Relaxed structures: Hf2CrN3

One point defect at a time was put into Hf2CrN3: H interstitial; B interstitial. The perfect cell has 30 atoms. Its lattice was held, and the atoms relaxed.

Hf2CrN3 (Immm), spin-polarized, relaxed in PBEsol:
{"group": "Immm", "cell": {"a": 3.115, "b": 4.435, "c": 9.204}, "sites": [["Cr", "2c", 0, 0, 0.5], ["Hf", "4i", 0, 0, 0.1625], ["N", "2b", 0, 0.5, 0.5], ["N", "4j", 0, 0.5, 0.1602]]}

A neutral H interstitial in Hf2CrN3 (Immm), 30-atom cell, spin-polarized, relaxed in PBEsol:
31
Lattice="-4.6725 -2.2176 -4.6021 -4.6725 -2.2176 4.6021 -6.2301 4.4353 0" pbc="T T T"
Hf -4.668 -2.215 -3.103
N -7.772 -0.002 -3.142
N -9.237 -2.156 -1.468
N -6.228 -2.213 -1.492
Hf -12.468 0.005 -1.512
Hf -9.333 0.011 -1.512
Hf -6.22 0.001 -1.497
Hf -3.083 0.025 -1.506
N -9.333 2.233 -1.483
N -6.236 2.227 -1.475
Cr -10.897 2.202 -0.052
Cr -7.767 -2.205 -0.009
Cr -10.892 -2.125 0.032
N -14.034 0.016 -0.016
N -10.908 0.018 -0.015
N -7.771 -0.015 0.01
N -4.671 -0.004 0.004
Cr -7.795 2.16 0.021
Cr -4.698 2.233 0.028
N -1.552 -0.232 0.058
N -6.208 -2.274 1.341
N -9.338 -2.218 1.474
Hf -12.464 0.004 1.495
Hf -9.352 0.006 1.49
Hf -6.227 -0.026 1.541
Hf -3.111 0 1.491
N -9.371 2.212 1.478
N -6.234 2.202 1.479
Hf -4.72 -2.194 3.099
H -6.241 -1.069 3.141
N -7.915 0.063 3.145

A neutral B interstitial in Hf2CrN3 (Immm), 30-atom cell, spin-polarized, relaxed in PBEsol:
31
Lattice="-4.6725 -2.2176 -4.6021 -4.6725 -2.2176 4.6021 -6.2301 4.4353 0" pbc="T T T"
N -7.83 0.049 -3.108
Hf -10.863 2.203 -3.081
N -9.295 -2.172 -1.496
N -6.229 -2.22 -1.487
Hf -12.46 0.003 -1.509
Hf -9.333 0.011 -1.489
Hf -6.224 -0.002 -1.52
Hf -3.156 0.004 -1.519
N -9.374 2.201 -1.487
N -6.211 2.181 -1.495
Cr -7.77 -2.237 0
Cr -4.689 -2.18 0.001
Cr -10.876 -2.002 0.003
N -1.521 -0.68 0
N -7.761 -0.14 0
N -14.002 0.029 0
N -4.691 -0.015 0
N -10.911 0.108 0
B -1.57 0.653 0
Cr -7.866 1.936 0
Cr -4.695 2.225 0
N -9.295 -2.172 1.496
N -6.229 -2.22 1.487
Hf -12.46 0.004 1.509
Hf -9.333 0.012 1.488
Hf -6.224 -0.002 1.519
Hf -3.156 0.004 1.518
N -9.374 2.201 1.487
N -6.211 2.181 1.495
N -7.83 0.049 3.108
Hf -10.862 2.203 3.081
